Relaxed structures: SnGeSi4

Hydrostatic pressure was applied to SnGeSi4. The atoms and the lattice relaxed at each pressure.

SnGeSi4 (Imm2), relaxed in r2SCAN (VASP):
{"group": "Imm2", "cell": {"a": 3.997, "b": 4.002, "c": 17.031}, "sites": [["Ge", "2b", 0, 0.5, 0.8384], ["Si", "2a", 0, 0, 0.2586], ["Si", "2a", 0, 0, 0.5724], ["Si", "2a", 0, 0, 0.9189], ["Si", "2b", 0, 0.5, 0.496], ["Sn", "2b", 0, 0.5, 0.1658]]}

SnGeSi4 (Imm2), relaxed in LDA (GPAW):
{"group": "Imm2", "cell": {"a": 3.968, "b": 3.974, "c": 16.868}, "sites": [["Ge", "2a", 0, 0, 0.8383], ["Si", "2a", 0, 0, 0.4962], ["Si", "2b", 0, 0.5, 0.2582], ["Si", "2b", 0, 0.5, 0.5726], ["Si", "2b", 0, 0.5, 0.919], ["Sn", "2a", 0, 0, 0.1657]]}

SnGeSi4 (Imm2), at 0.5 GPa, relaxed in r2SCAN (VASP):
{"group": "Imm2", "cell": {"a": 3.988, "b": 3.994, "c": 16.997}, "sites": [["Ge", "2a", 0, 0, 0.8384], ["Si", "2a", 0, 0, 0.496], ["Si", "2b", 0, 0.5, 0.2586], ["Si", "2b", 0, 0.5, 0.5723], ["Si", "2b", 0, 0.5, 0.9189], ["Sn", "2a", 0, 0, 0.1658]]}

SnGeSi4 (Imm2), at 0.5 GPa, relaxed in PBEsol (VASP):
{"group": "Imm2", "cell": {"a": 3.983, "b": 3.99, "c": 16.946}, "sites": [["Ge", "2a", 0, 0, 0.8385], ["Si", "2a", 0, 0, 0.496], ["Si", "2b", 0, 0.5, 0.2586], ["Si", "2b", 0, 0.5, 0.5723], ["Si", "2b", 0, 0.5, 0.9189], ["Sn", "2a", 0, 0, 0.1658]]}

SnGeSi4 (Imm2), at 1 GPa, relaxed in r2SCAN (VASP):
{"group": "Imm2", "cell": {"a": 3.98, "b": 3.986, "c": 16.964}, "sites": [["Ge", "2b", 0, 0.5, 0.8384], ["Si", "2a", 0, 0, 0.2587], ["Si", "2a", 0, 0, 0.5723], ["Si", "2a", 0, 0, 0.9189], ["Si", "2b", 0, 0.5, 0.496], ["Sn", "2b", 0, 0.5, 0.1658]]}

SnGeSi4 (Imm2), at 1 GPa, relaxed in PBEsol (VASP):
{"group": "Imm2", "cell": {"a": 3.975, "b": 3.982, "c": 16.911}, "sites": [["Ge", "2a", 0, 0, 0.8385], ["Si", "2a", 0, 0, 0.496], ["Si", "2b", 0, 0.5, 0.2587], ["Si", "2b", 0, 0.5, 0.5722], ["Si", "2b", 0, 0.5, 0.9189], ["Sn", "2a", 0, 0, 0.1658]]}

SnGeSi4 (Imm2), at 2 GPa, relaxed in r2SCAN (VASP):
{"group": "Imm2", "cell": {"a": 3.965, "b": 3.971, "c": 16.899}, "sites": [["Ge", "2a", 0, 0, 0.8384], ["Si", "2a", 0, 0, 0.496], ["Si", "2b", 0, 0.5, 0.2587], ["Si", "2b", 0, 0.5, 0.5722], ["Si", "2b", 0, 0.5, 0.9189], ["Sn", "2a", 0, 0, 0.1658]]}

SnGeSi4 (Imm2), at 2 GPa, relaxed in PBEsol (VASP):
{"group": "Imm2", "cell": {"a": 3.959, "b": 3.966, "c": 16.844}, "sites": [["Ge", "2a", 0, 0, 0.8385], ["Si", "2a", 0, 0, 0.496], ["Si", "2b", 0, 0.5, 0.2587], ["Si", "2b", 0, 0.5, 0.5722], ["Si", "2b", 0, 0.5, 0.9189], ["Sn", "2a", 0, 0, 0.1658]]}

SnGeSi4 (Imm2), at 2 GPa, relaxed in LDA (GPAW):
{"group": "Imm2", "cell": {"a": 3.937, "b": 3.944, "c": 16.736}, "sites": [["Ge", "2a", 0, 0, 0.8384], ["Si", "2a", 0, 0, 0.4961], ["Si", "2b", 0, 0.5, 0.2583], ["Si", "2b", 0, 0.5, 0.5725], ["Si", "2b", 0, 0.5, 0.919], ["Sn", "2a", 0, 0, 0.1657]]}
